HfNb3N4 (Pmm2)

The starting structure is that of NbN (P6_3/mmc), with 1/4 of the Nb replaced by Hf in one ordered arrangement.

How was it computed?
PBEsol: plane-wave DFT (VASP), gave the structure
PET-MAD-S 1.6: machine-learned potential, relaxed for itself

Computing times, on virtual CPUs of a shared server
Method | k-points | One run
PBEsol (VASP) | 13×7×8 | 5.4 min on 2 CPUs
PET-MAD-S 1.6 | n/a | under 1 s on 1 CPU
One run is the wall time to compute the 8-atom cell from scratch, at fixed geometry with those k-points, plus any analysis of its bands, orbitals and charges, which differs between methods.

The density of states is a broadened average over interpolated bands, and can be 20% or more from the value at the Fermi level itself. The k-mesh alone can make changes of about 3% in the density of states, so its trend here is hardly resolved.

Where are the atoms?
The crystal is orthorhombic (Pmm2). Its primitive cell in POSCAR format:
HfNb3N4
1.0
0 2.991 0
0 0 5.4826
5.1877 0 0
N Nb Hf
4 3 1
Direct
0.5 0.2465 0.0022
0.5 0.7535 0.0022
0 0.2452 0.4987
0 0.7548 0.4987
0.5 0 0.3321
0 0.5 0.1652
0 0 0.8339
0.5 0.5 0.6671

What does the calculation predict?
Property | Method and value
Formation energy (eV/atom) | PBEsol gives −1.495, PET-MAD-S 1.6 gives −1.500
Volume per atom (Å³) | PBEsol gives 10.63, PET-MAD-S 1.6 gives 10.87
Bulk modulus (GPa) | PET-MAD-S 1.6 gives 234
Density of states at E_F (states/eV per atom) | PBEsol gives 0.35

It has no band gap in PBEsol, and the states at the Fermi level are mainly Nb d.

What is known of its stability?
At 0 K, PET-MAD-S 1.6 finds no imaginary vibration in a supercell of 32 atoms.